Computed properties of Ta10Ge3Si3 (Fmm2)

The starting structure is that of Mo5Si3 (I4/mcm), with Mo replaced by Ta and half of the Si replaced by Ge in one ordered arrangement.

PBE: plane-wave DFT (VASP), gave the structure
PET-OMat-S: machine-learned potential, relaxed for itself
LAK: meta-GGA DFT (VASP), relaxed for itself

Computing times, on virtual CPUs of a shared server
Method | k-points | One run
PBE (VASP) | 7×7×7 | 4.4 min on 8 CPUs
LAK (VASP) | 7×7×7 | 9.3 min on 16 CPUs
PET-OMat-S | n/a | under 1 s on 1 CPU
One run is the wall time to compute the 16-atom cell from scratch, at fixed geometry with those k-points, plus any analysis of its bands, orbitals and charges, which differs between methods.

The density of states is a broadened average over interpolated bands, and can be 20% or more from the value at the Fermi level itself.

Property | PBE | PET-OMat-S | LAK
Formation energy (eV/atom) | −0.434 | −0.445 | n/a
Volume per atom (Å³) | 16.44 | 16.45 | 16.65
Bulk modulus (GPa) | n/a | 202 | n/a
Density of states within 0.4 eV of E_F (states/eV per atom) | 0.51 | n/a | 0.44

It has no band gap in PBE, and the states at the Fermi level are mainly Ta d.

At 0 K, PET-OMat-S finds no imaginary vibration in a supercell of 32 atoms.

{"space_group": "Fmm2 (No. 42)", "abc_angstrom": [5.174, 14.228, 14.29], "angles": [90, 90, 90], "sites": [["Si", "8c", 0, 0.3344, 0.0003], ["Si", "4a", 0, 0, 0.834], ["Ge", "4a", 0, 0, 0.1664], ["Ge", "8b", 0.25, 0.25, 0.25], ["Ta", "8c", 0, 0.1006, 0.3267], ["Ta", "8c", 0, 0.3993, 0.1751], ["Ta", "8c", 0, 0.324, 0.4003], ["Ta", "8c", 0, 0.1774, 0.0991], ["Ta", "8d", 0.2489, 0, 0.4983]]}